Relaxed structures: BeHg3S4

In BeHg3S4, one Hg atom in 24 (site 1 of 2) was replaced by Ag, Cd or Bi. All runs used one cell of 64 atoms, in which the atoms and the lattice relaxed.

BeHg3S4 (I-42m), relaxed in r2SCAN+D4:
{"group": "I-42m", "cell": {"a": 5.64, "c": 11.143}, "sites": [["Be", "2b", 0, 0, 0.5], ["Hg", "2a", 0, 0, 0], ["Hg", "4d", 0, 0.5, 0.25], ["S", "8i", 0.2163, 0.2163, 0.61]]}

Ag substituting for Hg (site 1 of 2) in BeHg3S4 (I-42m), 1 in 24, spin-polarized, relaxed in r2SCAN:
{"group": "I-42m", "cell": {"a": 11.33, "c": 22.25}, "sites": [["Ag", "2a", 0, 0, 0], ["Be", "4d", 0, 0.5, 0.25], ["Be", "4e", 0, 0, 0.2491], ["Be", "8i", 0.2487, 0.2487, 0.5004], ["Hg", "2b", 0, 0, 0.5], ["Hg", "4c", 0, 0.5, 0], ["Hg", "8i", 0.2488, 0.2488, 0.2489], ["Hg", "16j", 0.0007, 0.2507, 0.374], ["Hg", "16j", 0.0032, 0.247, 0.8776], ["S", "8i", 0.1079, 0.1079, 0.1937], ["S", "8i", 0.108, 0.108, 0.6954], ["S", "8i", 0.1412, 0.1412, 0.9489], ["S", "8i", 0.1415, 0.1415, 0.4446], ["S", "16j", 0.107, 0.3898, 0.805], ["S", "16j", 0.1408, 0.3576, 0.5555]]}

Ag substituting for Hg (site 1 of 2) in BeHg3S4 (I-42m), 1 in 24, spin-polarized, relaxed in PBEsol:
{"group": "I-42m", "cell": {"a": 11.221, "c": 22.111}, "sites": [["Ag", "2a", 0, 0, 0], ["Be", "4d", 0, 0.5, 0.25], ["Be", "4e", 0, 0, 0.2492], ["Be", "8i", 0.249, 0.249, 0.5002], ["Hg", "2b", 0, 0, 0.5], ["Hg", "4c", 0, 0.5, 0], ["Hg", "8i", 0.2488, 0.2488, 0.2491], ["Hg", "16j", 0.0005, 0.2507, 0.3742], ["Hg", "16j", 0.0033, 0.2469, 0.8774], ["S", "8i", 0.1081, 0.1081, 0.1937], ["S", "8i", 0.1083, 0.1083, 0.6953], ["S", "8i", 0.1402, 0.1402, 0.9488], ["S", "8i", 0.1413, 0.1413, 0.4445], ["S", "16j", 0.1073, 0.3897, 0.8052], ["S", "16j", 0.1408, 0.358, 0.5555]]}

Ag substituting for Hg (site 1 of 2) in BeHg3S4 (I-42m), 1 in 24, spin-polarized, relaxed in r2SCAN+D4:
{"group": "I-42m", "cell": {"a": 11.288, "c": 22.156}, "sites": [["Ag", "2a", 0, 0, 0], ["Be", "4d", 0, 0.5, 0.25], ["Be", "4e", 0, 0, 0.2491], ["Be", "8i", 0.2486, 0.2486, 0.5005], ["Hg", "2b", 0, 0, 0.5], ["Hg", "4c", 0, 0.5, 0], ["Hg", "8i", 0.2488, 0.2488, 0.2488], ["Hg", "16j", 0.0008, 0.2507, 0.374], ["Hg", "16j", 0.0033, 0.247, 0.8776], ["S", "8i", 0.1078, 0.1078, 0.1936], ["S", "8i", 0.1079, 0.1079, 0.6954], ["S", "8i", 0.1412, 0.1412, 0.949], ["S", "8i", 0.1415, 0.1415, 0.4446], ["S", "16j", 0.1069, 0.3897, 0.805], ["S", "16j", 0.1407, 0.3575, 0.5555]]}

Cd substituting for Hg (site 1 of 2) in BeHg3S4 (I-42m), 1 in 24, relaxed in r2SCAN:
{"group": "I-42m", "cell": {"a": 11.321, "c": 22.369}, "sites": [["Be", "4d", 0, 0.5, 0.25], ["Be", "4e", 0, 0, 0.25], ["Be", "8i", 0.2497, 0.2497, 0.9998], ["Cd", "2a", 0, 0, 0], ["Hg", "2b", 0, 0, 0.5], ["Hg", "4c", 0, 0.5, 0], ["Hg", "8i", 0.25, 0.25, 0.25], ["Hg", "16j", 0.0001, 0.25, 0.6249], ["Hg", "16j", 0.0003, 0.2499, 0.8751], ["S", "8i", 0.1082, 0.1082, 0.195], ["S", "8i", 0.1082, 0.1082, 0.695], ["S", "8i", 0.1406, 0.1406, 0.9455], ["S", "8i", 0.1418, 0.1418, 0.445], ["S", "16j", 0.1081, 0.3917, 0.8051], ["S", "16j", 0.1418, 0.3581, 0.055]]}

Cd substituting for Hg (site 1 of 2) in BeHg3S4 (I-42m), 1 in 24, relaxed in PBEsol:
{"group": "I-42m", "cell": {"a": 11.218, "c": 22.214}, "sites": [["Be", "4d", 0, 0.5, 0.25], ["Be", "4e", 0, 0, 0.2501], ["Be", "8i", 0.2498, 0.2498, 0.9998], ["Cd", "2a", 0, 0, 0], ["Hg", "2b", 0, 0, 0.5], ["Hg", "4c", 0, 0.5, 0], ["Hg", "8i", 0.2499, 0.2499, 0.7501], ["Hg", "16j", 0, 0.2501, 0.375], ["Hg", "16j", 0.0001, 0.2497, 0.8751], ["S", "8i", 0.1085, 0.1085, 0.6949], ["S", "8i", 0.1085, 0.1085, 0.195], ["S", "8i", 0.1405, 0.1405, 0.9454], ["S", "8i", 0.1416, 0.1416, 0.4449], ["S", "16j", 0.1083, 0.3914, 0.8052], ["S", "16j", 0.1416, 0.3584, 0.555]]}

Cd substituting for Hg (site 1 of 2) in BeHg3S4 (I-42m), 1 in 24, relaxed in r2SCAN+D4:
{"group": "I-42m", "cell": {"a": 11.279, "c": 22.278}, "sites": [["Be", "4d", 0, 0.5, 0.25], ["Be", "4e", 0, 0, 0.25], ["Be", "8i", 0.2497, 0.2497, 0.9998], ["Cd", "2a", 0, 0, 0], ["Hg", "2b", 0, 0, 0.5], ["Hg", "4c", 0, 0.5, 0], ["Hg", "8i", 0.25, 0.25, 0.25], ["Hg", "16j", 0.0001, 0.25, 0.6249], ["Hg", "16j", 0.0003, 0.2499, 0.8751], ["S", "8i", 0.1082, 0.1082, 0.195], ["S", "8i", 0.1082, 0.1082, 0.695], ["S", "8i", 0.1406, 0.1406, 0.9455], ["S", "8i", 0.1419, 0.1419, 0.445], ["S", "16j", 0.1081, 0.3917, 0.8051], ["S", "16j", 0.1419, 0.3581, 0.0549]]}

Bi substituting for Hg (site 1 of 2) in BeHg3S4 (I-42m), 1 in 24, relaxed in r2SCAN:
{"group": "I-42m", "cell": {"a": 11.428, "c": 22.175}, "sites": [["Be", "4d", 0, 0.5, 0.25], ["Be", "4e", 0, 0, 0.2495], ["Be", "8i", 0.2441, 0.2441, 0.5002], ["Bi", "2a", 0, 0, 0], ["Hg", "2b", 0, 0, 0.5], ["Hg", "4c", 0, 0.5, 0], ["Hg", "8i", 0.2496, 0.2496, 0.7508], ["Hg", "16j", 0.0007, 0.2497, 0.3739], ["Hg", "16j", 0.0034, 0.2514, 0.125], ["S", "8i", 0.1079, 0.1079, 0.6956], ["S", "8i", 0.1084, 0.1084, 0.1947], ["S", "8i", 0.1393, 0.1393, 0.4442], ["S", "8i", 0.152, 0.152, 0.9427], ["S", "16j", 0.1074, 0.3916, 0.805], ["S", "16j", 0.1401, 0.3566, 0.5549]]}

Bi substituting for Hg (site 1 of 2) in BeHg3S4 (I-42m), 1 in 24, relaxed in PBEsol:
{"group": "I-42m", "cell": {"a": 11.322, "c": 22.019}, "sites": [["Be", "4d", 0, 0.5, 0.25], ["Be", "4e", 0, 0, 0.2496], ["Be", "8i", 0.2438, 0.2438, 0.5004], ["Bi", "2a", 0, 0, 0], ["Hg", "2b", 0, 0, 0.5], ["Hg", "4c", 0, 0.5, 0], ["Hg", "8i", 0.2495, 0.2495, 0.7509], ["Hg", "16j", 0.0007, 0.25, 0.3738], ["Hg", "16j", 0.0035, 0.2509, 0.1249], ["S", "8i", 0.1081, 0.1081, 0.6955], ["S", "8i", 0.1088, 0.1088, 0.1948], ["S", "8i", 0.1391, 0.1391, 0.444], ["S", "8i", 0.1522, 0.1522, 0.9425], ["S", "16j", 0.1073, 0.3911, 0.8051], ["S", "16j", 0.1398, 0.3569, 0.555]]}

Bi substituting for Hg (site 1 of 2) in BeHg3S4 (I-42m), 1 in 24, relaxed in r2SCAN+D4:
{"group": "I-42m", "cell": {"a": 11.389, "c": 22.069}, "sites": [["Be", "4d", 0, 0.5, 0.25], ["Be", "4e", 0, 0, 0.2495], ["Be", "8i", 0.2439, 0.2439, 0.5002], ["Bi", "2a", 0, 0, 0], ["Hg", "2b", 0, 0, 0.5], ["Hg", "4c", 0, 0.5, 0], ["Hg", "8i", 0.2496, 0.2496, 0.7509], ["Hg", "16j", 0.0007, 0.2499, 0.3738], ["Hg", "16j", 0.0035, 0.2511, 0.1248], ["S", "8i", 0.1079, 0.1079, 0.6957], ["S", "8i", 0.1084, 0.1084, 0.1948], ["S", "8i", 0.1392, 0.1392, 0.4442], ["S", "8i", 0.1523, 0.1523, 0.9427], ["S", "16j", 0.1072, 0.3914, 0.805], ["S", "16j", 0.1401, 0.3565, 0.5549]]}
